Magnetic moments of LiFePb4 (I4/mcm)

The starting structure is that of LiRuSn4 (I4/mcm), with Ru replaced by Fe, and Sn replaced by Pb.

VASP relaxed the atoms and the lattice in PBE, with PBE PAW potentials (Li_sv, Fe_pv, Pb_d), a 520 eV cutoff, Gaussian smearing of 0.1 eV and 5×5×5 k-points along the computed cell's own vectors. The spins are collinear and spin–orbit coupling is left out, so no moment has an orbital part. An atom's moment is the part within a sphere round it, so the atoms' moments needn't add up to the cell's. In a test, such moments on V to Ni lay typically 0.2 to 0.4 μB from measured ordered moments. In a test, a search of spin orders like the one below ended with antiparallel spins for three in four known antiferromagnets, and with parallel ones for seven in eight ferromagnets.

Computing times, on virtual CPUs of a shared server
Method | k-points | Work | Runs | Total CPU time
PBE (VASP) | 5×5×5 | 1 cell of 12 atoms, relaxed | 9 | 4.7 h
A total includes any relaxation, mostly from another method's geometry, and further runs for band edges, spin states, other properties or references, whose cells and meshes can differ.

The PBE formation energy is against the pure elements, each relaxed by the same method, and has no fitted corrections. In a test on known compounds, such values lay typically 0.05 eV per atom from measured enthalpies, and over 0.18 in one case of ten.

The crystal is tetragonal (I4/mcm). Its 12-atom cell in JSON:
{"lattice_angstrom": [[-3.4417, 3.4417, 6.2428], [3.4417, -3.4417, 6.2428], [3.4417, 3.4417, -6.2428]], "species": ["Li", "Li", "Fe", "Fe", "Pb", "Pb", "Pb", "Pb", "Pb", "Pb", "Pb", "Pb"], "fractional": [[0.5, 0.5, 0.0], [0.0, 0.0, 0.0], [0.75, 0.75, 0.0], [0.25, 0.25, 0.0], [0.1936, 0.0332, 0.5], [0.0332, 0.5332, 0.8396], [0.6936, 0.1936, 0.1604], [0.3064, 0.8064, 0.8396], [0.9668, 0.4668, 0.1604], [0.8064, 0.9668, 0.5], [0.4668, 0.3064, 0.5], [0.5332, 0.6936, 0.5]]}

Spin moments in μB, in the same order of atoms:
PBE: 0.00 0.00 2.46 −2.46 0.00 0.00 0.00 0.00 0.00 0.00 0.00 0.00

Net spin moment of the 12-atom cell: PBE gives 0.00 μB
Formation energy: PBE gives 0.108 eV/atom
Volume: PBE gives 24.65 Å³ per atom

In PBE the state given has antiparallel spins that cancel, and no gap or one of under 0.1 eV. Its spins started with sizes of 3 μB on Fe. The crystal was first relaxed from a start with parallel spins, and two other patterns of signs were then tried at that geometry. The lower lay 73 meV per atom of Fe below the first state, so it was relaxed in its turn and is the one given. The first had parallel spins, with a net moment of 4.50 μB for this cell. An order that wasn't tried may lie lower. The relaxation kept the symmetry of the atoms and their starting spins. Any distortions of under 0.02 Å were then averaged out.

As the formation energy is positive, the crystal is unstable against its elements in this method.